Y4C2SeS (R3m)

This crystal was derived from Y2CS (R3m) by making a 1 + 1 superlattice of S and Se (0001) planes (on the ordered crystal's own axes).

Method
HSE06: hybrid DFT (VASP), gave the structure
G0W0@PBE: many-body GW (VASP), at the HSE06 geometry
r2SCAN: meta-GGA DFT (VASP), relaxed for itself

Computing times, on virtual CPUs of a shared Intel Xeon server
Method | k-points | One run
HSE06 (VASP) | 3×3×3 | 6.2 min on 16 CPUs
r2SCAN (VASP) | 7×7×7 | 4.6 min on 4 CPUs
SCAN (VASP) | 7×7×7 | 14 min on 1 CPU
mTASK (VASP) | 7×7×7 | 36 min on 1 CPU
B3PW91 (VASP) | 4×4×4 | 14 min on 16 CPUs
G0W0@PBE (VASP) | 4×4×4 | 22 min on 16 CPUs
evGW0@PBEsol (VASP) | 4×4×4 | 71 min on 16 CPUs
One run is the wall time to compute the 8-atom cell from scratch, at fixed geometry with those k-points, plus any analysis of its bands, orbitals and charges, which differs between methods. Semilocal runs correct the energies, forces and stresses of HSE06 (VASP) for a coarse k-mesh, and a single run's time leaves them out.

The G0W0@PBE gap is rough, as its basis and k-mesh aren't fully converged. The formation energy's elemental references include diamond-cubic C and the S8 molecule. The HSE06 k-mesh is coarse, which can put its gap about 0.1 eV off.

Properties
Property | HSE06 | G0W0@PBE | r2SCAN
Band gap (eV) | 1.02 | 0.72 | 0.66
Formation energy (eV/atom) | −1.365 | n/a | −1.447
Volume per atom (Å³) | 19.51 | n/a | 19.73
Harmonic-mean electron mass (m_e) | n/a | n/a | 0.296

In HSE06 the valence edge is mainly Se p, C p and Y d. The self-consistent evGW0@PBEsol in the program VASP gives a band gap of 0.84 eV. PBEsol in the program VASP disagrees on the band gap, giving 0.22 eV. The hybrid B3PW91 in the program VASP disagrees on the band gap, giving 1.44 eV.

Stability
At 0 K, the machine-learned potential PET-OMat-S+D3(BJ) finds no imaginary vibration in a supercell of 32 atoms.

Structure
The crystal is trigonal (R3m). Its primitive cell in extended XYZ format, in Å:
8
Lattice="1.8466 -3.1984 0 -3.6932 0 0 -1.8466 -1.0661 -13.2105" pbc="T T T"
C -1.847 -3.198 -7.941
C -1.847 -1.066 -1.443
Se -3.693 -2.132 -11.261
S -1.847 -3.198 -4.646
Y -1.847 -3.198 -0.085
Y 0 -2.132 -6.576
Y -1.847 -1.066 -9.26
Y 0 -2.132 -2.766